Relaxed structures: NbRh

In NbRh, one Rh atom in 16 was replaced by Mn, Mo or Sb. All runs used one cell of 32 atoms, in which the atoms and the lattice relaxed.

Mn substituting for Rh in NbRh (P4/mmm), 1 in 16, spin-polarized, relaxed in PBEsol:
{"group": "I4/mmm", "cell": {"a": 7.996, "c": 15.328}, "sites": [["Mn", "2b", 0, 0, 0.5], ["Nb", "16n", 0, 0.2468, 0.1244], ["Nb", "16n", 0, 0.2529, 0.3743], ["Rh", "2a", 0, 0, 0], ["Rh", "4c", 0, 0.5, 0], ["Rh", "4d", 0, 0.5, 0.25], ["Rh", "4e", 0, 0, 0.2525], ["Rh", "8f", 0.25, 0.25, 0.25], ["Rh", "8h", 0.2471, 0.2471, 0.5]]}

Mn substituting for Rh in NbRh (P4/mmm), 1 in 16, spin-polarized, relaxed in r2SCAN:
{"group": "I4/mmm", "cell": {"a": 8.065, "c": 15.451}, "sites": [["Mn", "2b", 0, 0, 0.5], ["Nb", "16n", 0, 0.2418, 0.1248], ["Nb", "16n", 0, 0.2613, 0.3728], ["Rh", "2a", 0, 0, 0], ["Rh", "4c", 0, 0.5, 0], ["Rh", "4d", 0, 0.5, 0.25], ["Rh", "4e", 0, 0, 0.2596], ["Rh", "8f", 0.25, 0.25, 0.25], ["Rh", "8h", 0.2452, 0.2452, 0.5]]}

Mn substituting for Rh in NbRh (P4/mmm), 1 in 16, spin-polarized, relaxed in HSE06 (doubtful):
{"group": "I4/mmm", "cell": {"a": 8.042, "c": 15.378}, "sites": [["Mn", "2b", 0, 0, 0.5], ["Nb", "16n", 0, 0.2392, 0.1252], ["Nb", "16n", 0, 0.2657, 0.3724], ["Rh", "2a", 0, 0, 0], ["Rh", "4c", 0, 0.5, 0], ["Rh", "4d", 0, 0.5, 0.25], ["Rh", "4e", 0, 0, 0.2639], ["Rh", "8f", 0.25, 0.25, 0.25], ["Rh", "8h", 0.2453, 0.2453, 0.5]]}

Mn substituting for Rh in NbRh (P4/mmm), 1 in 16, spin-polarized, relaxed in HISS:
{"group": "I4/mmm", "cell": {"a": 8.037, "c": 15.339}, "sites": [["Mn", "2b", 0, 0, 0.5], ["Nb", "16n", 0, 0.2388, 0.1253], ["Nb", "16n", 0, 0.2659, 0.3726], ["Rh", "2a", 0, 0, 0], ["Rh", "4c", 0, 0.5, 0], ["Rh", "4d", 0, 0.5, 0.25], ["Rh", "4e", 0, 0, 0.265], ["Rh", "8f", 0.25, 0.25, 0.25], ["Rh", "8h", 0.2461, 0.2461, 0.5]]}

Mo substituting for Rh in NbRh (P4/mmm), 1 in 16, relaxed in PBEsol:
{"group": "I4/mmm", "cell": {"a": 8.087, "c": 15.121}, "sites": [["Mo", "2b", 0, 0, 0.5], ["Nb", "16n", 0, 0.2415, 0.1264], ["Nb", "16n", 0, 0.26, 0.3761], ["Rh", "2a", 0, 0, 0], ["Rh", "4c", 0, 0.5, 0], ["Rh", "4d", 0, 0.5, 0.25], ["Rh", "4e", 0, 0, 0.2626], ["Rh", "8f", 0.25, 0.25, 0.25], ["Rh", "8h", 0.2454, 0.2454, 0]]}

Mo substituting for Rh in NbRh (P4/mmm), 1 in 16, relaxed in r2SCAN:
{"group": "I4/mmm", "cell": {"a": 8.17, "c": 15.126}, "sites": [["Mo", "2b", 0, 0, 0.5], ["Nb", "16n", 0, 0.239, 0.1271], ["Nb", "16n", 0, 0.2627, 0.3767], ["Rh", "2a", 0, 0, 0], ["Rh", "4c", 0, 0.5, 0], ["Rh", "4d", 0, 0.5, 0.25], ["Rh", "4e", 0, 0, 0.2678], ["Rh", "8f", 0.25, 0.25, 0.25], ["Rh", "8h", 0.2451, 0.2451, 0]]}

Mo substituting for Rh in NbRh (P4/mmm), 1 in 16, relaxed in HSE06:
{"group": "I4/mmm", "cell": {"a": 8.151, "c": 15.002}, "sites": [["Mo", "2b", 0, 0, 0.5], ["Nb", "16n", 0, 0.2363, 0.1277], ["Nb", "16n", 0, 0.2651, 0.3773], ["Rh", "2a", 0, 0, 0], ["Rh", "4c", 0, 0.5, 0], ["Rh", "4d", 0, 0.5, 0.25], ["Rh", "4e", 0, 0, 0.2727], ["Rh", "8f", 0.25, 0.25, 0.25], ["Rh", "8h", 0.2448, 0.2448, 0]]}

Mo substituting for Rh in NbRh (P4/mmm), 1 in 16, relaxed in HISS:
{"group": "I4/mmm", "cell": {"a": 8.163, "c": 14.902}, "sites": [["Mo", "2b", 0, 0, 0.5], ["Nb", "16n", 0, 0.2347, 0.128], ["Nb", "16n", 0, 0.2661, 0.3777], ["Rh", "2a", 0, 0, 0], ["Rh", "4c", 0, 0.5, 0], ["Rh", "4d", 0, 0.5, 0.25], ["Rh", "4e", 0, 0, 0.2762], ["Rh", "8f", 0.25, 0.25, 0.25], ["Rh", "8h", 0.245, 0.245, 0]]}

Sb substituting for Rh in NbRh (P4/mmm), 1 in 16, relaxed in PBEsol:
{"group": "I4/mmm", "cell": {"a": 7.973, "c": 15.623}, "sites": [["Nb", "16n", 0, 0.2443, 0.1245], ["Nb", "16n", 0, 0.2615, 0.3699], ["Rh", "2a", 0, 0, 0], ["Rh", "4c", 0, 0.5, 0], ["Rh", "4d", 0, 0.5, 0.25], ["Rh", "4e", 0, 0, 0.2551], ["Rh", "8f", 0.25, 0.25, 0.25], ["Rh", "8h", 0.2492, 0.2492, 0.5], ["Sb", "2b", 0, 0, 0.5]]}

Sb substituting for Rh in NbRh (P4/mmm), 1 in 16, relaxed in r2SCAN:
{"group": "I4/mmm", "cell": {"a": 8.028, "c": 15.717}, "sites": [["Nb", "16n", 0, 0.2439, 0.1245], ["Nb", "16n", 0, 0.2621, 0.3698], ["Rh", "2a", 0, 0, 0], ["Rh", "4c", 0, 0.5, 0], ["Rh", "4d", 0, 0.5, 0.25], ["Rh", "4e", 0, 0, 0.2557], ["Rh", "8f", 0.25, 0.25, 0.25], ["Rh", "8h", 0.249, 0.249, 0.5], ["Sb", "2b", 0, 0, 0.5]]}

Sb substituting for Rh in NbRh (P4/mmm), 1 in 16, relaxed in HSE06:
{"group": "I4/mmm", "cell": {"a": 7.979, "c": 15.682}, "sites": [["Nb", "16n", 0, 0.2433, 0.1244], ["Nb", "16n", 0, 0.2629, 0.3694], ["Rh", "2a", 0, 0, 0], ["Rh", "4c", 0, 0.5, 0], ["Rh", "4d", 0, 0.5, 0.25], ["Rh", "4e", 0, 0, 0.2567], ["Rh", "8f", 0.25, 0.25, 0.25], ["Rh", "8h", 0.2483, 0.2483, 0.5], ["Sb", "2b", 0, 0, 0.5]]}

Sb substituting for Rh in NbRh (P4/mmm), 1 in 16, relaxed in HISS:
{"group": "I4/mmm", "cell": {"a": 7.96, "c": 15.658}, "sites": [["Nb", "16n", 0, 0.2436, 0.1245], ["Nb", "16n", 0, 0.2625, 0.3694], ["Rh", "2a", 0, 0, 0], ["Rh", "4c", 0, 0.5, 0], ["Rh", "4d", 0, 0.5, 0.25], ["Rh", "4e", 0, 0, 0.2564], ["Rh", "8f", 0.25, 0.25, 0.25], ["Rh", "8h", 0.2481, 0.2481, 0.5], ["Sb", "2b", 0, 0, 0.5]]}
